Relaxed structures: CdSnSCl2

Sheets with different numbers of (010) layers were taken from layered CdSnSCl2, stacked as in the bulk. Indices refer to the conventional cell of the ordered crystal (Cmcm). Each sheet stands free in vacuum, and its atoms and in-plane lattice relaxed.

CdSnSCl2 (Cmcm), relaxed in LDA (CP2K):
{"group": "Cmcm", "cell": {"a": 3.997, "b": 12.66, "c": 9.184}, "sites": [["Cd", "4a", 0, 0, 0], ["Cl", "8f", 0, 0.3571, 0.0503], ["S", "4c", 0, 0.0777, 0.25], ["Sn", "4c", 0, 0.284, 0.75]]}

A sheet of CdSnSCl2 (Cmcm), 1 layer, relaxed in r2SCAN+rVV10 (our DFT code):
10
Lattice="3.8131 0 0 0 10.1145 0 0 0 18.5568" pbc="T T F"
Sn 1.907 7.586 6.851
Cl 1.907 0.248 7.424
Cl 1.907 4.809 7.424
S 0 7.586 8.603
Cd 0 0 9.278
Cd 0 5.057 9.278
S 0 2.529 9.954
Cl 1.907 5.306 11.132
Cl 1.907 9.866 11.132
Sn 1.907 2.529 11.706

A sheet of CdSnSCl2 (Cmcm), 1 layer, relaxed in rVV10 (our DFT code):
10
Lattice="3.8984 0 0 0 10.1716 0 0 0 18.5568" pbc="T T F"
Sn 1.949 7.629 6.8
Cl 1.949 0.269 7.389
Cl 1.949 4.817 7.389
S 0 7.629 8.577
Cd 0 0 9.278
Cd 0 5.086 9.278
S 0 2.543 9.98
Cl 1.949 5.355 11.168
Cl 1.949 9.903 11.168
Sn 1.949 2.543 11.757

A sheet of CdSnSCl2 (Cmcm), 1 layer, relaxed in LDA (CP2K):
10
Lattice="3.7723 0 0 0 10.0118 0 0 0 18.5568" pbc="T T F"
Sn 1.886 7.509 6.86
Cl 1.886 0.241 7.43
Cl 1.886 4.765 7.43
S 0 7.509 8.611
Cd 0 0 9.278
Cd 0 5.006 9.278
S 0 2.503 9.946
Cl 1.886 5.247 11.127
Cl 1.886 9.771 11.127
Sn 1.886 2.503 11.696

A sheet of CdSnSCl2 (Cmcm), 2 layers, relaxed in r2SCAN+rVV10 (our DFT code):
20
Lattice="3.8843 0 0 0 9.7994 0 0 0 25.0929" pbc="T T F"
Sn 1.942 7.35 6.822
Cl 1.942 0.317 7.435
Cl 1.942 4.582 7.435
S 0 7.35 8.547
Cd 0 0.054 9.263
Cd 0 4.846 9.263
S 0 2.45 10.152
Cl 1.942 5.262 11.107
Cl 1.942 9.437 11.107
Sn 1.942 2.45 11.93
Sn 0 7.35 13.163
Cl 0 0.362 13.986
Cl 0 4.538 13.986
S 1.942 7.35 14.941
Cd 1.942 4.953 15.83
Cd 1.942 9.746 15.83
S 1.942 2.45 16.546
Cl 0 5.217 17.658
Cl 0 9.482 17.658
Sn 0 2.45 18.271

A sheet of CdSnSCl2 (Cmcm), 2 layers, relaxed in rVV10 (our DFT code):
20
Lattice="4.0076 0 0 0 9.6285 0 0 0 25.0929" pbc="T T F"
Sn 2.004 7.221 6.734
Cl 2.004 0.386 7.391
Cl 2.004 4.428 7.391
S 0 7.221 8.467
Cd 0 0.092 9.239
Cd 0 4.722 9.239
S 0 2.407 10.29
Cl 2.004 5.271 11.13
Cl 2.004 9.171 11.13
Sn 2.004 2.407 12.116
Sn 0 7.221 12.977
Cl 0 0.457 13.963
Cl 0 4.357 13.963
S 2.004 7.221 14.802
Cd 2.004 4.907 15.853
Cd 2.004 9.536 15.853
S 2.004 2.407 16.626
Cl 0 5.201 17.702
Cl 0 9.242 17.702
Sn 0 2.407 18.359

A sheet of CdSnSCl2 (Cmcm), 2 layers, relaxed in LDA (CP2K):
20
Lattice="3.8852 0 0 0 9.4765 0 0 0 25.0929" pbc="T T F"
Sn 1.943 7.107 6.906
Cl 1.943 0.357 7.552
Cl 1.943 4.382 7.552
S 0 7.107 8.613
Cd 0 0.086 9.358
Cd 0 4.652 9.358
S 0 2.369 10.37
Cl 1.943 5.161 11.2
Cl 1.943 9.054 11.2
Sn 1.943 2.369 12.157
Sn 0 7.107 12.935
Cl 0 0.423 13.893
Cl 0 4.315 13.893
S 1.943 7.107 14.723
Cd 1.943 4.825 15.734
Cd 1.943 9.39 15.734
S 1.943 2.369 16.48
Cl 0 5.095 17.541
Cl 0 9.12 17.541
Sn 0 2.369 18.187
